Trigonal Ga3B3As4Sb2 from first principles

Ga3B3As4Sb2 was modelled from Al3B3As4Sb2 (P3m1; itself made from AlAs by substitution) by replacing Al by Ga.

Method
r2SCAN: meta-GGA DFT (our DFT code), gave the structure
PBEsol: plane-wave DFT (our DFT code), relaxed for itself
PET-OMat-S: machine-learned potential, relaxed for itself

Computing times, on virtual CPUs of a shared AMD EPYC server
Method | k-points | One run
r2SCAN (our DFT code) | 10×10×2 | 1.8 min on 1 CPU
r2SCAN (GPAW) | 10×10×2 | not given
PBEsol (our DFT code) | 10×10×2 | 78 s on 1 CPU
TM (VASP) | 10×10×2 | not given
HISS+SOC (our DFT code) | 5×5×1 | 8 min on 4 CPUs
HSE06 (VASP) | 10×10×2 | not given
PET-OMat-S | n/a | under 1 s on 1 CPU
One run is the wall time to compute the 12-atom cell from scratch, at fixed geometry with those k-points, plus any analysis of its bands, orbitals and charges, which differs between methods. HSE06 (VASP) takes its exact exchange from every second k-point along each axis.

The hardness isn't simulated, but is estimated as 0.151 times the shear modulus, by Teter's empirical rule. In tests on known covalent crystals, that was typically within 20% of the measured hardness, and at times 50% off. It leaves out the hardening of real samples by alloying, dopants and other defects.

Properties
Formation energy (eV/atom): r2SCAN gives 0.075, PBEsol gives 0.162, PET-OMat-S gives 0.160
Volume per atom (Å³): r2SCAN gives 19.82, PBEsol gives 19.52, PET-OMat-S gives 20.32
Bulk modulus (GPa): PBEsol gives 82, PET-OMat-S gives 73
Vickers hardness estimate (GPa): PBEsol gives 7.3, PET-OMat-S gives 6.3

It has no band gap in r2SCAN.

Stability
At 0 K, PET-OMat-S finds no imaginary vibration in a supercell of 48 atoms. In r2SCAN it is unstable against its elements.

Structure
The crystal is trigonal (P3m1). Its primitive cell in extended XYZ format, in Å:
12
Lattice="1.9031 -3.2963 0 1.9031 3.2963 0 0 0 18.9541" pbc="T T T"
B 0 0 0.011
B 1.903 1.099 3.026
B 0 0 9.542
Ga 1.903 -1.099 6.077
Ga 1.903 1.099 12.622
Ga 1.903 -1.099 15.965
As 1.903 -1.099 3.655
As 1.903 1.099 10.171
As 1.903 -1.099 13.538
As 0 0 16.883
Sb 1.903 1.099 0.749
Sb 0 0 7.269